Relaxed structures: NiS

The outermost plane of S on both faces of a (001) film of NiS was replaced by O, Se or Te. The film has 12 atoms in its cell. They relaxed, at the in-plane lattice that an earlier step gave it.

A (001) film of NiS, about 14 Å thick, relaxed in PBEsol (VASP):
12
Lattice="3.2913 0 0 0 3.2913 0 0 0 24.6348" pbc="T T F"
S 0 0 5.935
Ni 1.646 1.646 6.634
Ni 0 0 8.083
S 1.646 1.646 8.847
Ni 1.646 1.646 11.077
S 0 0 11.304
S 1.646 1.646 13.33
Ni 0 0 13.558
S 0 0 15.788
Ni 1.646 1.646 16.552
Ni 0 0 18.001
S 1.646 1.646 18.699

A (001) film of NiS, about 14 Å thick, relaxed in PBE (Quantum ESPRESSO):
12
Lattice="3.2913 0 0 0 3.2913 0 0 0 24.6348" pbc="T T F"
S 0 0 5.783
Ni 1.646 1.646 6.488
Ni 0 0 7.972
S 1.646 1.646 8.757
Ni 1.646 1.646 11.043
S 0 0 11.294
S 1.646 1.646 13.341
Ni 0 0 13.592
S 0 0 15.878
Ni 1.646 1.646 16.663
Ni 0 0 18.147
S 1.646 1.646 18.851

A (001) film of NiS, about 14 Å thick, relaxed in LDA (SIESTA):
12
Lattice="3.2913 0 0 0 3.2913 0 0 0 24.6348" pbc="T T F"
S 0 0 5.998
Ni 1.646 1.646 6.696
Ni 0 0 8.142
S 1.646 1.646 8.883
Ni 1.646 1.646 11.093
S 0 0 11.303
S 1.646 1.646 13.332
Ni 0 0 13.542
S 0 0 15.752
Ni 1.646 1.646 16.493
Ni 0 0 17.939
S 1.646 1.646 18.636

A (001) film of NiS, about 14 Å thick, with O for the outermost S, spin-polarized, relaxed in PBEsol (VASP):
12
Lattice="3.2913 0 0 0 3.2913 0 0 0 25.7687" pbc="T T F"
O 0 0 6.904
Ni 1.646 1.646 7.25
Ni 0 0 8.755
S 1.646 1.646 9.425
Ni 1.646 1.646 11.657
S 0 0 11.861
S 1.646 1.646 13.908
Ni 0 0 14.111
S 0 0 16.344
Ni 1.646 1.646 17.014
Ni 0 0 18.519
O 1.646 1.646 18.865

A (001) film of NiS, about 14 Å thick, with Se for the outermost S, relaxed in PBEsol (VASP):
12
Lattice="3.2913 0 0 0 3.2913 0 0 0 25.7687" pbc="T T F"
Se 0 0 6.349
Ni 1.646 1.646 7.224
Ni 0 0 8.656
S 1.646 1.646 9.419
Ni 1.646 1.646 11.641
S 0 0 11.875
S 1.646 1.646 13.894
Ni 0 0 14.127
S 0 0 16.35
Ni 1.646 1.646 17.113
Ni 0 0 18.545
Se 1.646 1.646 19.42

A (001) film of NiS, about 14 Å thick, with Te for the outermost S, relaxed in PBEsol (VASP):
12
Lattice="3.2913 0 0 0 3.2913 0 0 0 25.7687" pbc="T T F"
Te 0 0 6.103
Ni 1.646 1.646 7.271
Ni 0 0 8.657
S 1.646 1.646 9.426
Ni 1.646 1.646 11.645
S 0 0 11.879
S 1.646 1.646 13.89
Ni 0 0 14.123
S 0 0 16.343
Ni 1.646 1.646 17.111
Ni 0 0 18.497
Te 1.646 1.646 19.666

A (001) film of NiS, about 14 Å thick, with Te for the outermost S, relaxed in PBE (Quantum ESPRESSO):
12
Lattice="3.2913 0 0 0 3.2913 0 0 0 25.7687" pbc="T T F"
Te 0 0 5.9
Ni 1.646 1.646 7.142
Ni 0 0 8.562
S 1.646 1.646 9.331
Ni 1.646 1.646 11.61
S 0 0 11.872
S 1.646 1.646 13.897
Ni 0 0 14.159
S 0 0 16.438
Ni 1.646 1.646 17.207
Ni 0 0 18.627
Te 1.646 1.646 19.868

A (001) film of NiS, about 14 Å thick, with Te for the outermost S, relaxed in LDA (SIESTA):
12
Lattice="3.2913 0 0 0 3.2913 0 0 0 25.7687" pbc="T T F"
Te 0 0 6.163
Ni 1.646 1.646 7.336
Ni 0 0 8.716
S 1.646 1.646 9.467
Ni 1.646 1.646 11.664
S 0 0 11.875
S 1.646 1.646 13.894
Ni 0 0 14.104
S 0 0 16.301
Ni 1.646 1.646 17.053
Ni 0 0 18.433
Te 1.646 1.646 19.606
